Relaxed structures: SrAg4PbO4

In SrAg4PbO4, every Pb atom was replaced by Ca, Cd, Sn or Ba. Each began in the structure of SrAg4PbO4, and the atoms and the lattice relaxed within its symmetry.

SrAg4BaO4 (C2), held on the lattice of SrAg4PbO4, relaxed in PBE:
{"group": "C2", "cell": {"a": 8.927, "b": 8.99, "c": 6.412, "beta": 132.06}, "sites": [["Ag", "4c", 0.0035, 0.0019, 0.2534], ["Ag", "4c", 0.2432, 0.7518, 0.7421], ["Ba", "2b", 0, 0.3747, 0.5], ["O", "4c", 0.2057, 0.5807, 0.4967], ["O", "4c", 0.2123, 0.4274, 0.0138], ["Sr", "2a", 0, 0.6018, 0]]}
